Crystal record: BeHgZn6S8 (P3m1)

BeHgZn6S8 was modelled from CdHgZn6S8 (P3m1; itself made from ZnS by substitution) by replacing Cd by Be.

Method
VASP relaxed the cell in PBEsol, with PBE PAW potentials (Be, S, Zn, Hg), a 450 eV cutoff, Gaussian smearing of 0.02 eV. That geometry also served for LDA (Quantum ESPRESSO). A copy was also relaxed with the machine-learned potential PET-MAD-S 1.6.

Computing times, on virtual CPUs of a shared server
Method | k-points | One run
PBEsol (VASP) | 7×7×1 | not given
LDA (Quantum ESPRESSO) | 7×7×1 | 5.8 min on 2 CPUs
PET-MAD-S 1.6 | n/a | under 1 s on 1 CPU
One run is the wall time to compute the 16-atom cell from scratch, at fixed geometry with those k-points, plus any analysis of its bands, orbitals and charges, which differs between methods.

Spin-orbit coupling is left out of the properties listed below, though the crystal holds Hg. The formation energy's elemental references include the S8 molecule.

Properties
Method | Band gap (eV) | Formation energy (eV/atom) | Volume per atom (Å³) | Bulk modulus (GPa)
PBEsol | 1.21 | −0.730 | 19.29 | n/a
PET-MAD-S 1.6 | n/a | −0.913 | 19.67 | 74
LDA | 1.09 | n/a | n/a | n/a

In PBEsol the gap is direct; the valence edge is mainly S p; the conduction edge is mainly S s and Zn s.

Stability
At 0 K, PET-MAD-S 1.6 finds no imaginary vibration in a supercell of 64 atoms.

Structure
Trigonal, P3m1 (No. 156), with a = 3.779 Å, c = 24.966 Å
S 1c (2/3, 1/3, 0.4693), 1b (1/3, 2/3, 0.2199), 1a (0, 0, 0.3441), 1a (0, 0, 0.0953), 1c (2/3, 1/3, 0.9711), 1b (1/3, 2/3, 0.7227), 1a (0, 0, 0.8466), 1a (0, 0, 0.5751)
Zn 1c (2/3, 1/3, 0.3763), 1b (1/3, 2/3, 0.1272), 1a (0, 0, 0.2516), 1a (0, 0, 0.0028), 1c (2/3, 1/3, 0.8784), 1a (0, 0, 0.7540)
Be 1a (0, 0, 0.4924)
Hg 1b (1/3, 2/3, 0.6232)